Relaxed structures: FeNi3P2

Films of FeNi3P2 were cut with (001) or (110) faces. Each has the bulk's composition, and bare surfaces. Indices refer to the conventional cell of the ordered crystal (C2/c). On the tetragonal axes of the simpler crystal in which Fe and Ni aren't told apart, (001) is of the type {100} and (110) is of the type {111}. The in-plane lattice was held at the bulk's, and all atoms relaxed.

The (001) surface of FeNi3P2 (C2/c), 10.3 Å film, spin-polarized, relaxed in r2SCAN (doubtful):
36
Lattice="6.5383 0.0182 0 -2.8665 5.8764 0 0 0 21.7413" pbc="T T F"
Fe 1.365 2.268 6.307
P 3.488 3.12 6.258
P 1.688 0.062 6.418
Ni 3.303 5.309 6.474
Ni 0.597 4.954 7.106
Ni 5.13 1.982 7.219
Fe 2.45 3.675 8.139
Ni 0.604 0.837 8.236
P 0.284 3.049 8.153
P 5.009 0.056 8.293
Ni -1.497 4.229 8.459
Ni 3.136 1.152 8.625
Ni 5.346 1.937 10.028
Ni 1.378 2.38 9.981
P 3.551 3.088 9.958
Fe 3.257 5.253 9.986
P 1.653 0.087 10.064
Ni 0.624 4.849 10.153
Ni 3.185 1.265 11.588
P 5.022 0.15 11.677
Ni -1.538 4.177 11.713
Fe 0.552 0.861 11.756
P 0.257 3.026 11.783
Ni 2.43 3.734 11.761
Ni 0.672 4.961 13.117
Ni 5.305 1.885 13.283
P 1.666 0.182 13.448
Ni 3.205 5.277 13.506
Fe 1.358 2.439 13.603
P 3.525 3.065 13.588
Ni -1.322 4.132 14.522
Ni 3.212 1.16 14.635
P 4.987 0.175 15.323
Ni 0.505 0.805 15.267
Fe 2.443 3.846 15.435
P 0.32 2.994 15.483

The (001) surface of FeNi3P2 (C2/c), 10.3 Å film, spin-polarized, relaxed in PBEsol:
36
Lattice="6.5245 0.0001 0 -2.8768 5.8561 0 0 0 21.7413" pbc="T T F"
P 1.687 0.117 6.45
Fe 1.365 2.251 6.442
P 3.442 2.996 6.506
Ni 3.301 5.212 6.548
Ni 0.542 4.93 7.109
Ni 5.195 1.891 7.184
P 0.27 3.032 8.187
Fe 2.343 3.701 8.23
P 4.966 0.031 8.322
Ni 0.592 0.806 8.281
Ni -1.572 4.153 8.39
Ni 3.109 1.211 8.484
Ni 5.321 1.908 10.021
Ni 1.379 2.342 10.002
P 3.53 3.065 9.951
Fe 3.242 5.22 9.998
P 1.66 0.069 10.072
Ni 0.617 4.831 10.109
Ni 3.166 1.243 11.632
P 5 0.149 11.669
Fe 0.541 0.854 11.743
Ni 2.404 3.732 11.739
Ni -1.538 4.166 11.72
P 0.254 3.009 11.79
Ni 0.674 4.863 13.257
P 1.694 0.187 13.419
Ni 5.355 1.921 13.351
Fe 1.44 2.373 13.511
Ni 3.192 5.268 13.46
P 3.513 3.042 13.554
Ni 3.242 1.144 14.633
Ni -1.411 4.183 14.558
Ni 0.483 0.862 15.193
P 0.341 3.078 15.235
P 4.973 0.101 15.291
Fe 2.418 3.823 15.299

The (110) surface of FeNi3P2 (C2/c), 13.5 Å film, relaxed in r2SCAN:
36
Lattice="6.5379 -0.0081 0 -1.7992 4.513 0 0 0 25.3692" pbc="T T F"
P 5.931 1.063 6.636
Fe 1.388 0.518 7.002
Ni 0.528 2.894 7.053
Ni 4.565 2.894 7.065
Ni 4.181 0.236 7.524
P 2.575 2.249 7.501
P -0.663 3.744 8.728
Ni -0.297 1.151 9.014
Fe 2.344 0.953 9.244
Ni 1.428 3.185 9.321
Ni 4.116 3.009 9.731
P 4.381 0.521 9.877
P 1.212 1.701 10.96
Ni -0.288 3.817 11.264
Fe 3.251 1.294 11.549
Ni 2.345 3.552 11.573
Ni 5.917 1.044 11.847
P 4.474 2.997 12.124
P 1.17 4.483 13.245
Ni 1.526 1.924 13.522
Fe 4.191 1.674 13.82
Ni 3.299 3.928 13.796
Ni -0.606 3.672 14.105
P -0.307 1.275 14.409
P 3.061 2.447 15.492
Ni 1.528 4.471 15.638
Ni 4.215 4.296 16.049
Fe 5.098 2.015 16.125
Ni 1.202 1.825 16.355
P -0.232 3.745 16.642
Ni 3.262 2.731 17.845
P 4.868 0.719 17.868
Ni 0.377 0.082 18.317
Ni 2.877 0.074 18.304
Fe -0.483 2.458 18.367
P 1.511 1.904 18.733

The (110) surface of FeNi3P2 (C2/c), 13.5 Å film, relaxed in PBEsol:
36
Lattice="6.5239 -0.0001 0 -1.7898 4.4898 0 0 0 25.3692" pbc="T T F"
P 5.949 1.061 6.667
Fe 1.417 0.513 7.037
Ni 0.562 2.881 7.074
Ni 4.589 2.901 7.1
P 2.605 2.247 7.531
Ni 4.193 0.254 7.563
P -0.642 3.725 8.761
Ni -0.275 1.187 9.04
Fe 2.357 0.956 9.268
Ni 1.449 3.177 9.336
Ni 4.096 3.015 9.737
P 4.395 0.531 9.895
P 1.206 1.694 10.976
Ni -0.266 3.786 11.255
Fe 3.246 1.295 11.558
Ni 2.342 3.538 11.582
Ni 5.896 1.022 11.842
P 4.477 2.994 12.121
P 1.163 4.459 13.248
Ni 1.535 1.941 13.527
Fe 4.185 1.668 13.811
Ni 3.298 3.915 13.787
Ni -0.618 3.667 14.114
P -0.299 1.269 14.393
P 3.036 2.432 15.474
Ni 1.544 4.438 15.632
Ni 4.192 4.276 16.033
Fe 5.073 2.007 16.101
Ni 1.182 1.776 16.329
P -0.242 3.728 16.608
P 4.825 0.717 17.838
Ni 3.237 2.71 17.806
Ni 0.344 0.083 18.295
Ni 2.842 0.062 18.269
Fe -0.51 2.45 18.333
P 1.481 1.902 18.702
